Relaxed structures: RbFeTe2

Biaxial strain was applied to RbFeTe2 in the (100) plane. Positive strain is tensile. Indices refer to the conventional cell of the ordered crystal (C2/c). The atoms and the rest of the lattice relaxed, so that the only stress is the imposed one.

RbFeTe2 (C2/c), -1.5% biaxial strain in the (100) plane, spin-polarized, relaxed in PBE (VASP):
{"group": "C2/c", "cell": {"a": 8.162, "b": 12.818, "c": 5.892, "beta": 111.51}, "sites": [["Fe", "4e", 0, 0.0012, 0.25], ["Rb", "4e", 0, 0.3653, 0.75], ["Te", "8f", 0.1931, 0.1145, 0.5989]]}

RbFeTe2 (C2/c), -0.75% biaxial strain in the (100) plane, spin-polarized, relaxed in PBE (VASP):
{"group": "C2/c", "cell": {"a": 8.101, "b": 12.916, "c": 5.936, "beta": 111.75}, "sites": [["Fe", "4e", 0, 0.0014, 0.25], ["Rb", "4e", 0, 0.365, 0.75], ["Te", "8f", 0.1936, 0.1138, 0.5991]]}

RbFeTe2 (C2/c), +0.75% biaxial strain in the (100) plane, spin-polarized, relaxed in PBE (VASP):
{"group": "C2/c", "cell": {"a": 7.987, "b": 13.111, "c": 6.026, "beta": 112.33}, "sites": [["Fe", "4e", 0, 0.0012, 0.25], ["Rb", "4e", 0, 0.3643, 0.75], ["Te", "8f", 0.1948, 0.1124, 0.5991]]}

RbFeTe2 (C2/c), +1.5% biaxial strain in the (100) plane, spin-polarized, relaxed in PBE (VASP):
{"group": "C2/c", "cell": {"a": 7.931, "b": 13.209, "c": 6.071, "beta": 112.61}, "sites": [["Fe", "4e", 0, 0.0012, 0.25], ["Rb", "4e", 0, 0.364, 0.75], ["Te", "8f", 0.1954, 0.1117, 0.5994]]}

RbFeTe2 (C2/c), +1.5% biaxial strain in the (100) plane, other dimensions held, spin-polarized, relaxed in PBE (VASP):
{"group": "C2/c", "cell": {"a": 8.06, "b": 13.209, "c": 6.071, "beta": 112.35}, "sites": [["Fe", "4e", 0, 0.0012, 0.25], ["Rb", "4e", 0, 0.3642, 0.75], ["Te", "8f", 0.1932, 0.1113, 0.5986]]}
